Relaxed structures: In2GaAl3N6

Biaxial strain was applied to In2GaAl3N6 in the (001) plane. Positive strain is tensile. Indices refer to the conventional cell of the ordered crystal (Cm). The atoms and the rest of the lattice relaxed, so that the only stress is the imposed one.

In2GaAl3N6 (Cm), -1.5% biaxial strain in the (001) plane, relaxed in PBE (VASP):
{"group": "Cm", "cell": {"a": 11.932, "b": 3.224, "c": 7.879, "beta": 104.35}, "sites": [["Al", "2a", 0.1162, 0.5, 0.7272], ["Al", "2a", 0.2789, 0, 0.0435], ["Al", "2a", 0.3864, 0.5, 0.7794], ["Ga", "2a", 0.2218, 0, 0.4497], ["In", "2a", 0.0597, 0.5, 0.1023], ["In", "2a", 0.4396, 0.5, 0.4001], ["N", "2a", 0.0219, 0, 0.6806], ["N", "2a", 0.0775, 0, 0.2789], ["N", "2a", 0.1955, 0.5, 0.9675], ["N", "2a", 0.2403, 0.5, 0.6037], ["N", "2a", 0.3281, 0, 0.294], ["N", "2a", 0.3942, 0, 0.9131]]}

In2GaAl3N6 (Cm), -0.75% biaxial strain in the (001) plane, relaxed in PBE (VASP):
{"group": "Cm", "cell": {"a": 12.023, "b": 3.249, "c": 7.84, "beta": 104.48}, "sites": [["Al", "2a", 0.1161, 0.5, 0.7269], ["Al", "2a", 0.2787, 0, 0.0433], ["Al", "2a", 0.3862, 0.5, 0.7794], ["Ga", "2a", 0.2219, 0, 0.4497], ["In", "2a", 0.0596, 0.5, 0.1018], ["In", "2a", 0.4395, 0.5, 0.399], ["N", "2a", 0.0221, 0, 0.6815], ["N", "2a", 0.0775, 0, 0.2784], ["N", "2a", 0.1959, 0.5, 0.9684], ["N", "2a", 0.2399, 0.5, 0.6035], ["N", "2a", 0.3287, 0, 0.2952], ["N", "2a", 0.3938, 0, 0.9129]]}

In2GaAl3N6 (Cm), +0.75% biaxial strain in the (001) plane, relaxed in PBE (VASP):
{"group": "Cm", "cell": {"a": 12.205, "b": 3.298, "c": 7.762, "beta": 104.76}, "sites": [["Al", "2a", 0.116, 0.5, 0.7264], ["Al", "2a", 0.2783, 0, 0.0429], ["Al", "2a", 0.3859, 0.5, 0.7794], ["Ga", "2a", 0.2219, 0, 0.4496], ["In", "2a", 0.0596, 0.5, 0.1008], ["In", "2a", 0.4394, 0.5, 0.397], ["N", "2a", 0.0226, 0, 0.6835], ["N", "2a", 0.0774, 0, 0.2774], ["N", "2a", 0.1966, 0.5, 0.9701], ["N", "2a", 0.2394, 0.5, 0.603], ["N", "2a", 0.3299, 0, 0.2975], ["N", "2a", 0.3931, 0, 0.9124]]}

In2GaAl3N6 (Cm), +1.5% biaxial strain in the (001) plane, relaxed in PBE (VASP):
{"group": "Cm", "cell": {"a": 12.296, "b": 3.323, "c": 7.723, "beta": 104.91}, "sites": [["Al", "2a", 0.116, 0.5, 0.7262], ["Al", "2a", 0.2781, 0, 0.0426], ["Al", "2a", 0.3858, 0.5, 0.7795], ["Ga", "2a", 0.2219, 0, 0.4495], ["In", "2a", 0.0595, 0.5, 0.1004], ["In", "2a", 0.4393, 0.5, 0.396], ["N", "2a", 0.0229, 0, 0.6845], ["N", "2a", 0.0773, 0, 0.2769], ["N", "2a", 0.1969, 0.5, 0.971], ["N", "2a", 0.2391, 0.5, 0.6027], ["N", "2a", 0.3305, 0, 0.2986], ["N", "2a", 0.3927, 0, 0.9121]]}

In2GaAl3N6 (Cm), +1.5% biaxial strain in the (001) plane, other dimensions held, relaxed in PBE (VASP):
{"group": "Cm", "cell": {"a": 12.296, "b": 3.323, "c": 7.809, "beta": 104.83}, "sites": [["Al", "2a", 0.116, 0.5, 0.7267], ["Al", "2a", 0.2782, 0, 0.0429], ["Al", "2a", 0.3859, 0.5, 0.7794], ["Ga", "2a", 0.2219, 0, 0.4493], ["In", "2a", 0.0596, 0.5, 0.1011], ["In", "2a", 0.4395, 0.5, 0.3965], ["N", "2a", 0.0225, 0, 0.6833], ["N", "2a", 0.0775, 0, 0.2772], ["N", "2a", 0.1964, 0.5, 0.9704], ["N", "2a", 0.2393, 0.5, 0.603], ["N", "2a", 0.3302, 0, 0.2978], ["N", "2a", 0.3929, 0, 0.9125]]}
